Relaxed structures: CaCu2Zn2

One point defect at a time was put into CaCu2Zn2: Ca vacancy; Zn vacancy; Cu interstitial. The perfect cell has 25 atoms. Its lattice was held, and the atoms relaxed.

CaCu2Zn2 (I4/mmm), relaxed in PBEsol:
{"group": "I4/mmm", "cell": {"a": 4.036, "c": 10.396}, "sites": [["Ca", "2a", 0, 0, 0], ["Cu", "4e", 0, 0, 0.3863], ["Zn", "4d", 0, 0.5, 0.25]]}

A neutral Ca vacancy in CaCu2Zn2 (I4/mmm), 25-atom cell, relaxed in r2SCAN:
{"group": "I4/m", "cell": {"a": 9.178, "c": 10.261}, "sites": [["Ca", "8h", 0.0994, 0.3009, 0.5], ["Cu", "4e", 0, 0, 0.3852], ["Cu", "16i", 0.1021, 0.3015, 0.1156], ["Zn", "4d", 0, 0.5, 0.25], ["Zn", "16i", 0.0974, 0.804, 0.247]]}

A neutral Ca vacancy in CaCu2Zn2 (I4/mmm), 25-atom cell, relaxed in PBEsol:
{"group": "I4/m", "cell": {"a": 9.024, "c": 10.396}, "sites": [["Ca", "8h", 0.0986, 0.301, 0.5], ["Cu", "4e", 0, 0, 0.3867], ["Cu", "16i", 0.1001, 0.2993, 0.1133], ["Zn", "4d", 0, 0.5, 0.25], ["Zn", "16i", 0.099, 0.8022, 0.249]]}

A neutral Zn vacancy in CaCu2Zn2 (I4/mmm), 25-atom cell, relaxed in r2SCAN:
{"group": "I-4", "cell": {"a": 9.178, "c": 10.261}, "sites": [["Ca", "2a", 0, 0, 0], ["Ca", "8g", 0.1012, 0.2909, 0.4899], ["Cu", "4e", 0, 0, 0.3807], ["Cu", "8g", 0.0699, 0.3538, 0.1705], ["Cu", "8g", 0.0876, 0.3139, 0.9134], ["Zn", "2d", 0, 0.5, 0.75], ["Zn", "8g", 0.1043, 0.7939, 0.7538], ["Zn", "8g", 0.124, 0.8199, 0.241]]}

A neutral Zn vacancy in CaCu2Zn2 (I4/mmm), 25-atom cell, relaxed in PBEsol:
{"group": "I-4", "cell": {"a": 9.024, "c": 10.396}, "sites": [["Ca", "2a", 0, 0, 0], ["Ca", "8g", 0.1043, 0.2891, 0.4914], ["Cu", "4e", 0, 0, 0.383], ["Cu", "8g", 0.0697, 0.3589, 0.1679], ["Cu", "8g", 0.0873, 0.3154, 0.9153], ["Zn", "2d", 0, 0.5, 0.75], ["Zn", "8g", 0.1067, 0.7955, 0.7551], ["Zn", "8g", 0.122, 0.8215, 0.2392]]}

A neutral Cu interstitial in CaCu2Zn2 (I4/mmm), 25-atom cell, relaxed in r2SCAN:
{"group": "I4", "cell": {"a": 9.178, "c": 10.261}, "sites": [["Ca", "2a", 0, 0, 0.5339], ["Ca", "8c", 0.0963, 0.3019, 0.1133], ["Cu", "2a", 0, 0, 0.0159], ["Cu", "2a", 0, 0, 0.2472], ["Cu", "2a", 0, 0, 0.7801], ["Cu", "8c", 0.0826, 0.2692, 0.7177], ["Cu", "8c", 0.0893, 0.2994, 0.4884], ["Zn", "4b", 0, 0.5, 0.3495], ["Zn", "8c", 0.1072, 0.7916, 0.8767], ["Zn", "8c", 0.1149, 0.7763, 0.3474]]}

A neutral Cu interstitial in CaCu2Zn2 (I4/mmm), 25-atom cell, relaxed in PBEsol:
{"group": "I4", "cell": {"a": 9.024, "c": 10.396}, "sites": [["Ca", "2a", 0, 0, 0.5326], ["Ca", "8c", 0.0967, 0.3014, 0.1136], ["Cu", "2a", 0, 0, 0.0147], ["Cu", "2a", 0, 0, 0.2442], ["Cu", "2a", 0, 0, 0.7762], ["Cu", "8c", 0.0827, 0.2661, 0.7166], ["Cu", "8c", 0.0879, 0.3002, 0.4912], ["Zn", "4b", 0, 0.5, 0.3476], ["Zn", "8c", 0.1056, 0.7908, 0.8786], ["Zn", "8c", 0.1149, 0.7769, 0.3468]]}
